Computed properties of MgGaAlSe3Te (P1)

MgGaAlSe3Te was built from ZnGaAlSe3Te (P1) by replacing Zn by Hg, then replacing Hg by Mg.

We optimised the atoms and lattice with plane-wave HSE06 in VASP. We then ran MS2 (GPAW) on the result. For comparison we relaxed it with r2SCAN (VASP) and the machine-learned potential PET-MAD-S 1.6.

Computing times, on virtual CPUs of a shared Intel Xeon server
Method | k-points | One run
HSE06 (VASP) | 2×2×2 | not given
r2SCAN (VASP) | 5×5×4 | not given
MS2 (GPAW) | 5×5×4 | 4.3 min on 4 CPUs
PET-MAD-S 1.6 | n/a | under 1 s on 1 CPU
One run is the wall time to compute the 7-atom cell from scratch, at fixed geometry with those k-points, plus any analysis of its bands, orbitals and charges, which differs between methods. Semilocal runs correct the energies, forces and stresses of HSE06 (VASP) for a coarse k-mesh, and a single run's time leaves them out.

Spin-orbit coupling is left out of the properties listed below, though the crystal holds Te. The HSE06 k-mesh is coarse, which can put its gap about 0.1 eV off.

Triclinic, P1 (No. 1), with a = 5.837 Å, b = 5.940 Å, c = 6.810 Å, α = 114.0°, β = 114.4°, γ = 91.3°
Al (0.482, 0.517, 0.000)
Mg (0.007, 0.002, 0.007)
Ga (0.227, 0.744, 0.488)
Se (0.117, 0.612, 0.738), (0.378, 0.405, 0.259), (0.854, 0.865, 0.257)
Te (0.601, 0.143, 0.717)

Mg has 3 Se at 2.59 and 1 Te at 2.79 Å; Al has 3 Se at 2.40 to 2.41 and 1 Te at 2.61 Å; Ga has 3 Se at 2.43 and 1 Te at 2.60 Å.

Band gap (eV): HSE06 gives 3.00, r2SCAN gives 2.58, MS2 gives 2.59
Formation energy (eV/atom): HSE06 gives −0.934, r2SCAN gives −0.942, PET-MAD-S 1.6 gives −0.947
Volume per atom (Å³): HSE06 gives 27.33, r2SCAN gives 27.37, PET-MAD-S 1.6 gives 27.34
Bulk modulus (GPa): HSE06 gives 36, r2SCAN gives 36, PET-MAD-S 1.6 gives 35
Shear modulus (GPa): HSE06 gives 19, r2SCAN gives 20, PET-MAD-S 1.6 gives 20
Debye temperature from elasticity (K): HSE06 gives 235, r2SCAN gives 237, PET-MAD-S 1.6 gives 241

In HSE06 the gap is direct; the valence edge is mainly Te p and Se p.

At 0 K, PBEsol in the program VASP finds no imaginary vibration at the zone centre.